Relaxed structures: HfCSi

In HfCSi at 1.5 GPa, every Hf atom was replaced by V, Zr, Nb or Ta. Each began in the structure of HfCSi, and the atoms and the lattice relaxed at 1.5 GPa within its symmetry.

VCSi (Fdd2), at 1.5 GPa, relaxed in PBE (GPAW) (doubtful):
{"group": "Fdd2", "cell": {"a": 4.971, "b": 6.926, "c": 7.255}, "sites": [["C", "8a", 0, 0, 0.5904], ["Si", "8a", 0, 0, 0.8584], ["V", "8a", 0, 0, 0.3012]]}

ZrCSi (Fdd2), at 1.5 GPa, relaxed in PBE (GPAW) (doubtful):
{"group": "Fdd2", "cell": {"a": 5.864, "b": 6.984, "c": 8.332}, "sites": [["C", "8a", 0, 0, 0.5934], ["Si", "8a", 0, 0, 0.8262], ["Zr", "8a", 0, 0, 0.3304]]}

NbCSi (Fdd2), at 1.5 GPa, relaxed in PBE (GPAW) (doubtful):
{"group": "Fdd2", "cell": {"a": 5.196, "b": 7.383, "c": 7.563}, "sites": [["C", "8a", 0, 0, 0.5982], ["Nb", "8a", 0, 0, 0.2981], ["Si", "8a", 0, 0, 0.8538]]}

TaCSi (Fdd2), at 1.5 GPa, relaxed in PBE (GPAW) (doubtful):
{"group": "Fdd2", "cell": {"a": 5.311, "b": 7.282, "c": 7.573}, "sites": [["C", "8a", 0, 0, 0.5965], ["Si", "8a", 0, 0, 0.8515], ["Ta", "8a", 0, 0, 0.302]]}
